Computed properties of CaIrP (P-6m2)

CaIrP was built from CaNiP (P-6m2) by replacing Ni by Ir.

Structure relaxed by r2SCAN in our DFT code. Relaxed separately: PBEsol (our DFT code).

Computing times, on virtual CPUs of a shared Intel Xeon server
Method | k-points | One run
r2SCAN (our DFT code) | 12×12×10 | 63 s on 1 CPU
PBEsol (our DFT code) | 12×12×10 | 43 s on 1 CPU
MS2 (GPAW) | 12×12×10 | not given
OFR2 (VASP) | 12×12×10 | not given
HSE06 (our DFT code) | 10×10×8 | 43 s on 4 CPUs
HSE12s (our DFT code) | 10×10×8 | 49 s on 4 CPUs
RPA@r2SCAN (VASP) | n/a | not given
One run is the wall time to compute the 3-atom cell from scratch, at fixed geometry with those k-points, plus any analysis of its bands, orbitals and charges, which differs between methods. The RPA's time for a cell covers about twenty starts of its program, on the primitive cell and several k-meshes, which count as one run.

The formation energy's elemental references include orthorhombic P. The plasma energy is the unscreened one, from the bands' slopes on the Fermi surface, which was sampled on a fine grid of its own, and not on the k-mesh. It is not the plasmon's energy, which is shifted by transitions between bands. Among metals that have been measured, Drude fits to optical data mostly come within 10% of such values for simple and noble metals. They are up to about 40% lower for transition metals and their compounds, and lower still for strongly correlated ones. The mean over directions is a root mean square, and can be far from the value in any one direction: here the values in the basal plane and along c differ by a factor of up to 3.0. Spin-orbit coupling can matter with Ir: in tests on metals with 5d elements, it lowered the plasma energy by 5% typically and 17% at most. The product ρλ of resistivity and mean free path follows from the Fermi surface alone, which was sampled on a fine grid of its own, and not on the k-mesh. It assumes one mean free path λ for all electrons, and gives neither ρ nor λ by itself. The smaller it is, the less resistivity a thin film's or wire's surfaces add. As a guide to real films it is rough: among metals that have been measured, fits to resistivity against thickness match it for some, and are larger for most, at times tenfold. The mean over directions is a harmonic one, and can be far from the value in any one direction: here the values in the basal plane and along c differ by a factor of up to 4.6. Spin-orbit coupling can matter with Ir: in tests on W and Pt, it raised ρλ by 10 to 25%.

The crystal is hexagonal (P-6m2). Its primitive cell in extended XYZ format, in Å:
3
Lattice="3.9404 0 0 -1.9702 3.4125 0 0 0 4.3975" pbc="T T T"
P 1.97 1.138 2.199
Ca 0 0 0
Ir 0 2.275 2.199

Formation energy (eV/atom): r2SCAN gives −1.022, PBEsol gives −0.896
Volume per atom (Å³): r2SCAN gives 19.71, PBEsol gives 19.33
Drude plasma energy (mean over directions), in eV: r2SCAN gives 6.06, PBEsol gives 5.89
Resistivity times mean free path, ρλ (mean over directions), in 10⁻¹⁶ Ω m²: r2SCAN gives 10.1, PBEsol gives 10.3

It has no band gap in r2SCAN. It has none in HSE06 or HSE12s either.

At 0 K, PBEsol finds an imaginary vibration in a supercell of 144 atoms, which may only come from too few k-points, though PBEsol in the program VASP finds no imaginary vibration at the zone centre. The RPA's numerical error is about 5 meV per atom in a crystal with a clear gap and 15 in one without, or at times three times that, so it doesn't resolve smaller differences. In RPA@r2SCAN (VASP), at the r2SCAN geometry, this crystal's formation energy from the elements is −0.854 eV/atom.